Relaxed structures: AlPO4

One point defect at a time was put into AlPO4: O vacancy (3-fold site); Al vacancy; P vacancy. The perfect cell has 48 atoms. Its lattice was held, and the atoms relaxed.

A neutral O vacancy (3-fold site) in AlPO4 (Cmcm), 48-atom cell, relaxed in r2SCAN:
47
Lattice="-5.1092 0 -5.9942 5.1092 0 -5.9942 -5.1092 -7.5684 0" pbc="T T T"
O -3.782 -7.344 -10.471
O -1.291 -3.547 -10.492
O -2.545 -5.573 -9.231
O -0.023 -1.789 -9.247
Al -2.577 -3.784 -8.995
Al 0.043 -0.013 -8.939
O -5.114 -5.778 -8.746
O -2.575 -1.994 -8.744
P -0.024 -4.966 -7.493
P -5.12 -4.943 -7.493
O -6.392 -4.026 -7.493
O -3.844 -4.019 -7.493
O -1.284 -4.035 -7.493
P -2.571 -1.161 -7.493
P 2.685 -1.072 -7.493
O -3.88 -0.254 -7.493
O -1.32 -0.225 -7.493
O 1.242 -0.237 -7.493
O -0.04 -5.831 -6.257
O 2.535 -1.996 -6.258
O -5.114 -5.778 -6.24
O -2.575 -1.994 -6.242
Al -2.577 -3.784 -5.99
Al 2.54 -3.757 -6.006
Al 0.043 -0.013 -6.047
Al -10.111 -7.566 -5.888
O -2.545 -5.573 -5.755
O -5.125 -1.778 -5.753
O -7.678 -5.561 -5.737
O -0.023 -1.789 -5.738
O -6.352 -7.316 -4.511
O -3.782 -7.344 -4.514
O -1.243 -7.316 -4.481
P -7.624 -6.402 -4.49
P -2.515 -6.402 -4.501
O -3.858 -3.549 -4.509
O -1.291 -3.547 -4.494
O 1.251 -3.549 -4.482
P -5.131 -2.627 -4.5
P -0.022 -2.627 -4.491
O -2.569 -5.561 -3.255
O -0.016 -1.778 -3.239
Al -5.001 -7.566 -3.104
Al -2.569 -3.757 -2.986
O -5.149 -5.831 -2.734
O -2.574 -1.996 -2.733
O -3.861 -4.06 -1.499

A neutral O vacancy (3-fold site) in AlPO4 (Cmcm), 48-atom cell, relaxed in PBEsol:
47
Lattice="-5.1138 0 -6.0121 5.1138 0 -6.0121 -5.1138 -7.5879 0" pbc="T T T"
O -3.789 -7.367 -10.502
O -1.295 -3.56 -10.522
O -2.548 -5.591 -9.25
O -0.021 -1.796 -9.268
Al -2.58 -3.794 -9.021
Al 0.046 -0.012 -8.967
O -5.119 -5.79 -8.779
O -2.576 -1.997 -8.777
P -5.125 -4.958 -7.515
P -0.024 -4.98 -7.515
O -6.402 -4.033 -7.515
O -3.844 -4.026 -7.515
O -1.29 -4.041 -7.515
P -2.572 -1.166 -7.515
P 2.695 -1.074 -7.515
O -3.887 -0.252 -7.515
O -1.316 -0.223 -7.515
O 1.248 -0.23 -7.515
O -5.119 -5.79 -6.251
O -0.042 -5.843 -6.269
O -2.576 -1.997 -6.253
O 2.54 -1.998 -6.271
Al 0.046 -0.012 -6.063
Al -2.58 -3.794 -6.009
Al 2.543 -3.766 -6.023
Al -5.011 0 -5.911
O -7.687 -5.577 -5.76
O -2.548 -5.591 -5.78
O -5.13 -1.787 -5.778
O -0.021 -1.796 -5.762
O -3.789 -7.367 -4.528
O -6.356 -7.339 -4.525
O -1.242 -7.339 -4.493
P -7.632 -6.417 -4.504
P -2.518 -6.417 -4.515
O -3.858 -3.561 -4.522
O -1.295 -3.56 -4.508
O 1.256 -3.561 -4.496
P -5.135 -2.632 -4.513
P -0.021 -2.632 -4.505
O -2.573 -5.577 -3.258
O -0.016 -1.787 -3.24
Al 0.102 0 -3.108
Al -2.571 -3.766 -2.995
O -5.156 -5.843 -2.75
O -2.574 -1.998 -2.747
O -3.862 -4.066 -1.503

A neutral O vacancy (3-fold site) in AlPO4 (Cmcm), 48-atom cell, relaxed in r2SCAN+D4:
47
Lattice="-5.101 0 -5.9621 5.101 0 -5.9621 -5.101 -7.5378 0" pbc="T T T"
O -3.78 -7.324 -10.416
O -1.289 -3.543 -10.434
O -2.543 -5.558 -9.174
O -0.021 -1.79 -9.188
Al -2.572 -3.769 -8.947
Al 0.044 -0.012 -8.894
O -5.106 -5.747 -8.706
O -2.57 -1.979 -8.705
P -5.112 -4.916 -7.453
P -0.024 -4.938 -7.453
O -6.383 -4 -7.453
O -3.837 -3.993 -7.453
O -1.283 -4.008 -7.453
P -2.566 -1.149 -7.453
P 2.686 -1.057 -7.453
O -3.874 -0.245 -7.453
O -1.315 -0.215 -7.453
O 1.247 -0.223 -7.453
O -0.041 -5.8 -6.216
O -5.106 -5.747 -6.199
O -2.57 -1.979 -6.201
O 2.536 -1.978 -6.217
Al -2.572 -3.769 -5.959
Al 2.536 -3.74 -5.973
Al 0.044 -0.012 -6.012
Al -5.002 0 -5.862
O -2.543 -5.558 -5.731
O -7.667 -5.545 -5.714
O -5.116 -1.779 -5.728
O -0.021 -1.79 -5.717
O -6.344 -7.297 -4.486
O -3.78 -7.324 -4.489
O -1.243 -7.297 -4.457
P -7.615 -6.383 -4.466
P -2.514 -6.383 -4.477
O -3.85 -3.544 -4.482
O -1.289 -3.543 -4.471
O 1.251 -3.544 -4.461
P -5.121 -2.624 -4.474
P -0.02 -2.624 -4.47
O -2.566 -5.545 -3.229
O -0.015 -1.779 -3.215
Al 0.099 0 -3.081
Al -2.565 -3.74 -2.97
O -5.142 -5.8 -2.727
O -2.565 -1.978 -2.726
O -3.855 -4.032 -1.491

A neutral Al vacancy in AlPO4 (Cmcm), 48-atom cell, spin-polarized, relaxed in r2SCAN:
{"group": "C2/m", "cell": {"a": 11.988, "b": 10.218, "c": 9.655, "beta": 128.38}, "sites": [["Al", "2a", 0, 0, 0], ["Al", "4f", 0.25, 0.25, 0.5], ["Al", "4h", 0, 0.2473, 0.5], ["Al", "4i", 0.2405, 0.5, 0.998], ["O", "4i", 0.0988, 0, 0.2384], ["O", "4i", 0.0998, 0.5, 0.7573], ["O", "4i", 0.1121, 0, 0.7635], ["O", "4i", 0.1288, 0.5, 0.2655], ["O", "8j", 0.1073, 0.1257, 0.4656], ["O", "8j", 0.1157, 0.3742, 0.4752], ["O", "8j", 0.1367, 0.2562, 0.7311], ["O", "8j", 0.1415, 0.1213, 0.0375], ["O", "8j", 0.1514, 0.2629, 0.2593], ["O", "8j", 0.1526, 0.3643, 0.0205], ["P", "4i", 0.047, 0, 0.3458], ["P", "4i", 0.0593, 0.5, 0.358], ["P", "8j", 0.2018, 0.2514, 0.1471]]}

A neutral Al vacancy in AlPO4 (Cmcm), 48-atom cell, spin-polarized, relaxed in PBEsol:
{"group": "C2/m", "cell": {"a": 12.024, "b": 10.228, "c": 9.681, "beta": 128.39}, "sites": [["Al", "2a", 0, 0, 0], ["Al", "4f", 0.25, 0.25, 0.5], ["Al", "4h", 0, 0.2493, 0.5], ["Al", "4i", 0.2403, 0.5, 0.9967], ["O", "4i", 0.0991, 0.5, 0.7552], ["O", "4i", 0.0999, 0, 0.2392], ["O", "4i", 0.1126, 0, 0.7635], ["O", "4i", 0.1312, 0.5, 0.2684], ["O", "8j", 0.1072, 0.1264, 0.4658], ["O", "8j", 0.1163, 0.3734, 0.4771], ["O", "8j", 0.1363, 0.2564, 0.7323], ["O", "8j", 0.1414, 0.1208, 0.0372], ["O", "8j", 0.1502, 0.2637, 0.2576], ["O", "8j", 0.1521, 0.3645, 0.0186], ["P", "4i", 0.0471, 0, 0.3461], ["P", "4i", 0.0612, 0.5, 0.3579], ["P", "8j", 0.2018, 0.2518, 0.1459]]}

A neutral Al vacancy in AlPO4 (Cmcm), 48-atom cell, spin-polarized, relaxed in r2SCAN+D4:
{"group": "C2/m", "cell": {"a": 11.924, "b": 10.202, "c": 9.611, "beta": 128.34}, "sites": [["Al", "2a", 0, 0, 0], ["Al", "4f", 0.25, 0.25, 0.5], ["Al", "4h", 0, 0.2475, 0.5], ["Al", "4i", 0.2405, 0.5, 0.9978], ["O", "4i", 0.0999, 0, 0.2394], ["O", "4i", 0.1006, 0.5, 0.7559], ["O", "4i", 0.1123, 0, 0.7626], ["O", "4i", 0.1284, 0.5, 0.2648], ["O", "8j", 0.1079, 0.1258, 0.4668], ["O", "8j", 0.1161, 0.3742, 0.4762], ["O", "8j", 0.1368, 0.2558, 0.7323], ["O", "8j", 0.1409, 0.1213, 0.0362], ["O", "8j", 0.1502, 0.2629, 0.2583], ["O", "8j", 0.1511, 0.3647, 0.0188], ["P", "4i", 0.0475, 0, 0.3467], ["P", "4i", 0.0593, 0.5, 0.3584], ["P", "8j", 0.201, 0.2517, 0.1458]]}

A neutral P vacancy in AlPO4 (Cmcm), 48-atom cell, spin-polarized, relaxed in r2SCAN:
{"group": "Fmm2", "cell": {"a": 10.218, "b": 11.988, "c": 15.137}, "sites": [["Al", "8c", 0, 0.1229, 0.8784], ["Al", "8c", 0, 0.1249, 0.3761], ["Al", "16e", 0.2493, 0.1236, 0.6246], ["O", "8c", 0, 0.0907, 0.7579], ["O", "8c", 0, 0.1046, 0.2582], ["O", "8c", 0, 0.1455, 0.9949], ["O", "8c", 0, 0.1467, 0.4939], ["O", "8d", 0.1223, 0, 0.1416], ["O", "8d", 0.1248, 0, 0.3907], ["O", "8d", 0.1253, 0, 0.8908], ["O", "8d", 0.1381, 0, 0.6276], ["O", "16e", 0.1247, 0.2493, 0.3591], ["O", "16e", 0.1252, 0.2487, 0.1105], ["O", "16e", 0.2418, 0.1446, 0.7441], ["O", "16e", 0.2492, 0.1055, 0.005], ["P", "4a", 0, 0, 0.2025], ["P", "8b", 0.25, 0.25, 0.2991], ["P", "8c", 0, 0.2498, 0.5506], ["P", "8d", 0.2494, 0, 0.4512]]}

A neutral P vacancy in AlPO4 (Cmcm), 48-atom cell, spin-polarized, relaxed in PBEsol:
{"group": "Fmm2", "cell": {"a": 10.228, "b": 12.024, "c": 15.176}, "sites": [["Al", "8c", 0, 0.1224, 0.8762], ["Al", "8c", 0, 0.125, 0.3764], ["Al", "16e", 0.2476, 0.1237, 0.6248], ["O", "8c", 0, 0.0899, 0.7561], ["O", "8c", 0, 0.1051, 0.2582], ["O", "8c", 0, 0.145, 0.9937], ["O", "8c", 0, 0.1461, 0.4943], ["O", "8d", 0.1229, 0, 0.1414], ["O", "8d", 0.1242, 0, 0.3907], ["O", "8d", 0.1256, 0, 0.8906], ["O", "8d", 0.1377, 0, 0.6312], ["O", "16e", 0.1244, 0.2492, 0.3594], ["O", "16e", 0.1255, 0.2481, 0.1105], ["O", "16e", 0.2422, 0.144, 0.7445], ["O", "16e", 0.2495, 0.106, 0.0051], ["P", "4a", 0, 0, 0.2028], ["P", "8b", 0.25, 0.25, 0.2992], ["P", "8c", 0, 0.2494, 0.05], ["P", "8d", 0.2493, 0, 0.4514]]}

A neutral P vacancy in AlPO4 (Cmcm), 48-atom cell, spin-polarized, relaxed in r2SCAN+D4:
{"group": "Fmm2", "cell": {"a": 10.202, "b": 11.924, "c": 15.076}, "sites": [["Al", "8c", 0, 0.123, 0.8783], ["Al", "8c", 0, 0.1248, 0.3761], ["Al", "16e", 0.2492, 0.1237, 0.6247], ["O", "8c", 0, 0.0912, 0.7572], ["O", "8c", 0, 0.1052, 0.2576], ["O", "8c", 0, 0.145, 0.9953], ["O", "8c", 0, 0.146, 0.4943], ["O", "8d", 0.1225, 0, 0.141], ["O", "8d", 0.1248, 0, 0.39], ["O", "8d", 0.1253, 0, 0.8902], ["O", "8d", 0.1374, 0, 0.6274], ["O", "16e", 0.1246, 0.2493, 0.3597], ["O", "16e", 0.1253, 0.2487, 0.1112], ["O", "16e", 0.2418, 0.144, 0.7446], ["O", "16e", 0.2493, 0.106, 0.0046], ["P", "4a", 0, 0, 0.2019], ["P", "8b", 0.25, 0.25, 0.2995], ["P", "8c", 0, 0.2498, 0.551], ["P", "8d", 0.2494, 0, 0.4507]]}
